Crystal record: Mo3PtS7Te (Pm)

This crystal was built from Mo3VS7Te (Pm; itself made from MoS2 by substitution) by replacing V by Pt.

How was it computed?
Structure relaxed by r2SCAN+D3(BJ) in the program VASP. Relaxed separately: optPBE-vdW (VASP).

Computing times, on virtual CPUs of a shared Intel Xeon server
Method | k-points | One run
r2SCAN+D3(BJ) (VASP) | 6×10×3 | not given
r2SCAN+D3(BJ) (GPAW) | 6×10×3 | 5 min on 8 CPUs
optPBE-vdW (VASP) | 6×10×3 | not given
HSE06+D3(BJ) (VASP) | 6×10×4 | not given
One run is the wall time to compute the 12-atom cell from scratch, at fixed geometry with those k-points, plus any analysis of its bands, orbitals and charges, which differs between methods. HSE06+D3(BJ) (VASP) takes its exact exchange from every second k-point along each axis.

The formation energy's elemental references include the S8 molecule. optPBE-vdW is a nonlocal van der Waals functional whose exchange was fitted to molecular dimers. The density of states is a broadened average over interpolated bands, and can be 20% or more from the value at the Fermi level itself.

Where are the atoms?
Monoclinic, Pm (No. 6), with a = 5.652 Å, b = 3.316 Å, c = 12.756 Å, β = 95.9°
S 1b (0.856, 1/2, 0.6514), 1b (0.177, 1/2, 0.3832), 1b (0.798, 1/2, 0.8894), 1b (0.122, 1/2, 0.1435), 1a (0.390, 0, 0.6034), 1a (0.676, 0, 0.3773), 1a (0.300, 0, 0.8410)
Pt 1b (0.268, 1/2, 0.7126)
Mo 1b (0.821, 1/2, 0.2618), 1a (0.309, 0, 0.2628), 1a (0.670, 0, 0.7627)
Te 1a (0.612, 0, 0.1108)

What does the calculation predict?
Formation energy (eV/atom): r2SCAN+D3(BJ) gives −0.682, optPBE-vdW gives −0.650
Volume per atom (Å³): r2SCAN+D3(BJ) gives 19.81, optPBE-vdW gives 20.85
Density of states within 0.4 eV of E_F (states/eV per atom): r2SCAN+D3(BJ) gives 0.14, optPBE-vdW gives 0.17

It has no band gap in r2SCAN+D3(BJ), and the states at the Fermi level are mainly Mo d.